Tetragonal BaSe3 from first principles

This crystal was built from BaSe3 (P-421m) by relaxing it anew from a structure of space group P4/mbm.

How was it computed?
We optimised the atoms and lattice with plane-wave r2SCAN in our DFT code, keeping the symmetry. We then ran the hybrid HSE06 (VASP) on the result. For comparison we relaxed it with PBEsol (our DFT code).

Computing times, on virtual CPUs of a shared AMD EPYC server
Method | k-points | One run
r2SCAN (our DFT code) | 3×3×6 | 25 s on 1 CPU
PBEsol (our DFT code) | 3×3×6 | 12 s on 1 CPU
r2SCAN+D3(BJ)-ATM+SOC (our DFT code) | 3×3×6 | 33 s on 2 CPUs
PBE0 (VASP) | 2×2×3 | not given
HSE06 (VASP) | 2×2×3 | not given
One run is the wall time to compute the 8-atom cell from scratch, at fixed geometry with those k-points, plus any analysis of its bands, orbitals and charges, which differs between methods.

A machine-learned potential finds that this structure, once disturbed, distorts and gains at least 37 meV per atom.

What does the calculation predict?
Method | Band gap (eV) | Formation energy (eV/atom) | Volume per atom (Å³) | Bulk modulus (GPa)
r2SCAN | 1.12 | −1.144 | 27.33 | n/a
HSE06 | 1.64 | n/a | n/a | n/a
PBEsol | 0.82 | −1.051 | 25.89 | 48

In r2SCAN the gap is indirect; the valence edge is mainly Se p; the conduction edge is mainly Se p. PBE0 typically makes a semiconductor's gap 0.5 eV too wide. The hybrid PBE0 in the program VASP disagrees on the band gap, giving 2.30 eV.

What has been measured?
A sample of this composition has been made, with a cell that fits P-421m (Hulliger et al., 1981).

What is known of its stability?
At 0 K, PBEsol finds it unstable, with imaginary vibration at the zone centre (down to 82i cm⁻¹). In r2SCAN another structure, of space group P-421m, lies 98 meV/atom lower.

Where are the atoms?
The crystal is tetragonal (P4/mbm). Its primitive cell in extended XYZ format, in Å:
8
Lattice="7.4721 0 0 0 7.4721 0 0 0 3.9165" pbc="T T T"
Se 0 3.736 0
Se 3.736 0 0
Se 1.31 5.047 1.958
Se 6.162 2.426 1.958
Se 2.426 1.31 1.958
Se 5.047 6.162 1.958
Ba 0 0 0
Ba 3.736 3.736 0